Relaxed structures: BaSrCu2S2F2

Shear strain was applied to BaSrCu2S2F2 between [110] and [001]. The strain is the decrease of the right angle between them, in hundredths of a radian. Only the atoms relaxed in the strained cells.

BaSrCu2S2F2 (P4mm), relaxed in BEEF-vdW (VASP):
{"group": "P4mm", "cell": {"a": 4.087, "c": 8.97}, "sites": [["Ba", "1a", 0, 0, 0.0005], ["Cu", "2c", 0, 0.5, 0.669], ["F", "2c", 0, 0.5, 0.1897], ["S", "1a", 0, 0, 0.5193], ["S", "1b", 0.5, 0.5, 0.8261], ["Sr", "1b", 0.5, 0.5, 0.35]]}

BaSrCu2S2F2 (P4mm), relaxed in r2SCAN+D4 (our DFT code):
{"group": "P4mm", "cell": {"a": 3.996, "c": 8.853}, "sites": [["Ba", "1a", 0, 0, 0.0021], ["Cu", "2c", 0, 0.5, 0.6687], ["F", "2c", 0, 0.5, 0.191], ["S", "1a", 0, 0, 0.5184], ["S", "1b", 0.5, 0.5, 0.8221], ["Sr", "1b", 0.5, 0.5, 0.3512]]}

BaSrCu2S2F2 (P4mm), relaxed in PBEsol+U (SIESTA):
{"group": "P4mm", "cell": {"a": 4.007, "c": 8.76}, "sites": [["Ba", "1a", 0, 0, 0.0019], ["Cu", "2c", 0, 0.5, 0.6695], ["F", "2c", 0, 0.5, 0.1899], ["S", "1a", 0, 0, 0.515], ["S", "1b", 0.5, 0.5, 0.8258], ["Sr", "1b", 0.5, 0.5, 0.3516]]}

BaSrCu2S2F2 (P4mm), +1.2% shear strain between [110] and [001], relaxed in r2SCAN (our DFT code):
{"group": "Cm", "cell": {"a": 5.674, "b": 5.674, "c": 8.878, "beta": 90.69}, "sites": [["Ba", "2a", 0.4995, 0.5, 0.0022], ["Cu", "4b", 0.2496, 0.2524, 0.6687], ["F", "4b", 0.2504, 0.2506, 0.1909], ["S", "2a", 0.4993, 0, 0.8218], ["S", "2a", 0.4998, 0.5, 0.5192], ["Sr", "2a", 0.0015, 0.5, 0.3507]]}

BaSrCu2S2F2 (P4mm), +1.2% shear strain between [110] and [001], relaxed in PBEsol (our DFT code):
{"group": "Cm", "cell": {"a": 5.609, "b": 5.609, "c": 8.764, "beta": 90.69}, "sites": [["Ba", "2a", 0.4997, 0.5, 0.0006], ["Cu", "4b", 0.2496, 0.252, 0.6693], ["F", "4b", 0.2504, 0.2507, 0.1904], ["S", "2a", 0.4995, 0, 0.8223], ["S", "2a", 0.4996, 0.5, 0.519], ["Sr", "2a", 0.0013, 0.5, 0.3518]]}

BaSrCu2S2F2 (P4mm), +1.2% shear strain between [110] and [001], relaxed in BEEF-vdW (VASP):
{"group": "Cm", "cell": {"a": 5.781, "b": 5.781, "c": 8.97, "beta": 90.69}, "sites": [["Ba", "2a", 0.4994, 0.5, 0.0005], ["Cu", "4b", 0.2497, 0.2523, 0.669], ["F", "4b", 0.2505, 0.2504, 0.1897], ["S", "2a", 0.4989, 0, 0.8261], ["S", "2a", 0.4994, 0.5, 0.5193], ["Sr", "2a", 0.002, 0.5, 0.35]]}

BaSrCu2S2F2 (P4mm), +1.2% shear strain between [110] and [001], relaxed in r2SCAN+D4 (our DFT code):
{"group": "Cm", "cell": {"a": 5.652, "b": 5.652, "c": 8.853, "beta": 90.69}, "sites": [["Ba", "2a", 0.4996, 0.5, 0.0021], ["Cu", "4b", 0.2496, 0.2524, 0.6687], ["F", "4b", 0.2503, 0.2507, 0.191], ["S", "2a", 0.4993, 0, 0.8221], ["S", "2a", 0.4998, 0.5, 0.5184], ["Sr", "2a", 0.0014, 0.5, 0.3511]]}

BaSrCu2S2F2 (P4mm), +1.2% shear strain between [110] and [001], relaxed in PBEsol+U (SIESTA):
{"group": "Cm", "cell": {"a": 5.667, "b": 5.667, "c": 8.761, "beta": 90.69}, "sites": [["Ba", "2a", 0.4997, 0.5, 0.0019], ["Cu", "4b", 0.2496, 0.251, 0.6696], ["F", "4b", 0.2504, 0.2508, 0.1898], ["S", "2a", 0.4991, 0.5, 0.515], ["S", "2a", 0.5, 0, 0.8258], ["Sr", "2a", 0.0013, 0.5, 0.3515]]}

BaSrCu2S2F2 (P4mm), +2.4% shear strain between [110] and [001], relaxed in r2SCAN (our DFT code):
{"group": "Cm", "cell": {"a": 5.674, "b": 5.674, "c": 8.879, "beta": 91.38}, "sites": [["Ba", "2a", 0.0009, 0, 0.9979], ["Cu", "4b", 0.2508, 0.2454, 0.3313], ["F", "4b", 0.2493, 0.2487, 0.8091], ["S", "2a", 0.0006, 0, 0.4807], ["S", "2a", 0.0014, 0.5, 0.1782], ["Sr", "2a", 0.497, 0, 0.6494]]}

BaSrCu2S2F2 (P4mm), +2.4% shear strain between [110] and [001], relaxed in PBEsol (our DFT code):
{"group": "Cm", "cell": {"a": 5.609, "b": 5.609, "c": 8.765, "beta": 91.38}, "sites": [["Ba", "2a", 0.0005, 0, 0.9994], ["Cu", "4b", 0.2508, 0.2461, 0.3307], ["F", "4b", 0.2493, 0.2485, 0.8096], ["S", "2a", 0.0009, 0, 0.4808], ["S", "2a", 0.001, 0.5, 0.1777], ["Sr", "2a", 0.4973, 0, 0.6482]]}

BaSrCu2S2F2 (P4mm), +2.4% shear strain between [110] and [001], relaxed in BEEF-vdW (VASP):
{"group": "Cm", "cell": {"a": 5.781, "b": 5.781, "c": 8.97, "beta": 91.38}, "sites": [["Ba", "2a", 0.0012, 0, 0.9995], ["Cu", "4b", 0.2505, 0.2459, 0.331], ["F", "4b", 0.2491, 0.2492, 0.8103], ["S", "2a", 0.0015, 0, 0.4806], ["S", "2a", 0.002, 0.5, 0.1739], ["Sr", "2a", 0.4961, 0, 0.6501]]}

BaSrCu2S2F2 (P4mm), +2.4% shear strain between [110] and [001], relaxed in r2SCAN+D4 (our DFT code):
{"group": "Cm", "cell": {"a": 5.652, "b": 5.652, "c": 8.854, "beta": 91.38}, "sites": [["Ba", "2a", 0.0008, 0, 0.998], ["Cu", "4b", 0.2507, 0.2454, 0.3313], ["F", "4b", 0.2494, 0.2486, 0.809], ["S", "2a", 0.0004, 0, 0.4815], ["S", "2a", 0.0013, 0.5, 0.1779], ["Sr", "2a", 0.4972, 0, 0.6489]]}

BaSrCu2S2F2 (P4mm), +2.4% shear strain between [110] and [001], relaxed in PBEsol+U (SIESTA):
{"group": "Cm", "cell": {"a": 5.667, "b": 5.667, "c": 8.761, "beta": 91.38}, "sites": [["Ba", "2a", 0.0005, 0, 0.9982], ["Cu", "4b", 0.2507, 0.248, 0.3304], ["F", "4b", 0.2494, 0.2484, 0.8102], ["S", "2a", 0.0018, 0, 0.4849], ["S", "2a", 0.4999, 0, 0.1742], ["Sr", "2a", 0.4977, 0, 0.6486]]}

BaSrCu2S2F2 (P4mm), +3.6% shear strain between [110] and [001], relaxed in r2SCAN (our DFT code):
{"group": "Cm", "cell": {"a": 5.675, "b": 5.674, "c": 8.88, "beta": 92.06}, "sites": [["Ba", "2a", 0.0014, 0, 0.9979], ["Cu", "4b", 0.2512, 0.2432, 0.3312], ["F", "4b", 0.2489, 0.248, 0.8091], ["S", "2a", 0.0009, 0, 0.4805], ["S", "2a", 0.002, 0.5, 0.1782], ["Sr", "2a", 0.4955, 0, 0.6495]]}

BaSrCu2S2F2 (P4mm), +3.6% shear strain between [110] and [001], relaxed in PBEsol (our DFT code):
{"group": "Cm", "cell": {"a": 5.61, "b": 5.609, "c": 8.766, "beta": 92.06}, "sites": [["Ba", "2a", 0.0008, 0, 0.9995], ["Cu", "4b", 0.2512, 0.2442, 0.3307], ["F", "4b", 0.2489, 0.2478, 0.8097], ["S", "2a", 0.0013, 0, 0.4807], ["S", "2a", 0.0015, 0.5, 0.1778], ["Sr", "2a", 0.496, 0, 0.6483]]}

BaSrCu2S2F2 (P4mm), +3.6% shear strain between [110] and [001], relaxed in BEEF-vdW (VASP):
{"group": "Cm", "cell": {"a": 5.782, "b": 5.781, "c": 8.971, "beta": 92.06}, "sites": [["Ba", "2a", 0.0018, 0, 0.9996], ["Cu", "4b", 0.2508, 0.2442, 0.3311], ["F", "4b", 0.2487, 0.2488, 0.8104], ["S", "2a", 0.0023, 0, 0.4804], ["S", "2a", 0.0029, 0.5, 0.1738], ["Sr", "2a", 0.4942, 0, 0.6503]]}

BaSrCu2S2F2 (P4mm), +3.6% shear strain between [110] and [001], relaxed in r2SCAN+D4 (our DFT code):
{"group": "Cm", "cell": {"a": 5.652, "b": 5.652, "c": 8.855, "beta": 92.06}, "sites": [["Ba", "2a", 0.0012, 0, 0.998], ["Cu", "4b", 0.2511, 0.2432, 0.3313], ["F", "4b", 0.249, 0.2479, 0.809], ["S", "2a", 0.0007, 0, 0.4814], ["S", "2a", 0.0019, 0.5, 0.1779], ["Sr", "2a", 0.4959, 0, 0.6491]]}

BaSrCu2S2F2 (P4mm), +3.6% shear strain between [110] and [001], relaxed in PBEsol+U (SIESTA):
{"group": "Cm", "cell": {"a": 5.668, "b": 5.667, "c": 8.762, "beta": 92.06}, "sites": [["Ba", "2a", 0.0006, 0, 0.9983], ["Cu", "4b", 0.251, 0.2472, 0.3304], ["F", "4b", 0.2491, 0.2475, 0.8102], ["S", "2a", 0.0028, 0, 0.4847], ["S", "2a", 0.4997, 0, 0.1742], ["Sr", "2a", 0.4967, 0, 0.6487]]}
